Crystal record: Ti13Fe3 (Amm2)

This crystal was derived from Mn13Fe3 (Amm2) by replacing Mn by Ti.

The geometry is from PBEsol (our DFT code, 420 eV cutoff) under symmetry constraints. Single-point runs followed with r2SCAN (VASP). Values from the machine-learned potential MACE-MPA-0 follow a separate relaxation.

Computing times, on virtual CPUs of a shared Intel Xeon server
Method | k-points | One run
PBEsol (our DFT code) | 4×6×6 | 2.2 min on 2 CPUs
r2SCAN (VASP) | 4×6×6 | not given
MACE-MPA-0 | n/a | under 1 s on 1 CPU
PBEsol+DMFT (w2dynamics) | 6×6×4 | not given
One run is the wall time to compute the 16-atom cell from scratch, at fixed geometry with those k-points, plus any analysis of its bands, orbitals and charges, which differs between methods. DMFT's k-points and times are for primitive cells, which can have fewer atoms, and one run covers its bands and all the iterations of its loop.

The cell's proportions changed by 32% as it relaxed. The properties listed below are for a state with no moment on Fe. The density of states is a broadened average over interpolated bands, and can be 20% or more from the value at the Fermi level itself.

data_Ti13Fe3
_symmetry_space_group_name_H-M 'Amm2'
_symmetry_Int_Tables_number 38
_cell_length_a 8.372
_cell_length_b 6.503
_cell_length_c 8.781
_cell_angle_alpha 90
_cell_angle_beta 90
_cell_angle_gamma 90
loop_
_atom_site_label
_atom_site_fract_x
_atom_site_fract_y
_atom_site_fract_z
Ti1 0 0 0.028
Ti2 0 0 0.475
Ti3 0.5 0 0.0297
Ti4 0.245 0 0.2482
Ti5 0 0.2916 0.2508
Ti6 0.5 0.2771 0.2595
Ti7 0.2639 0.272 0.0109
Fe1 0.5 0 0.5109
Fe2 0.2556 0 0.7546

Property | Method and value
Formation energy (eV/atom) | PBEsol gives −0.094, MACE-MPA-0 gives −0.064
Volume per atom (Å³) | PBEsol gives 14.94, MACE-MPA-0 gives 15.44
Bulk modulus (GPa) | MACE-MPA-0 gives 117
Density of states within 0.4 eV of E_F (states/eV per atom) | PBEsol gives 1.20, r2SCAN gives 1.06

It has no band gap in PBEsol, and the states at the Fermi level are mainly Ti d. The hybrid HSE06 in our DFT code has no result, as its electronic state failed the program's own checks. Dynamical mean-field theory (PBEsol+DMFT in w2dynamics; U = 6.6 eV and J = 0.82 eV on Fe d; U = 3.7 eV and J = 0.57 eV on Ti d) describes the paramagnet at 600 K. Such results depend on U and J. The paramagnet is a Fermi liquid. It has a mass enhancement of 1.2 and no large unscreened d moment.

At 0 K, MACE-MPA-0 finds no imaginary vibration in a supercell of 64 atoms.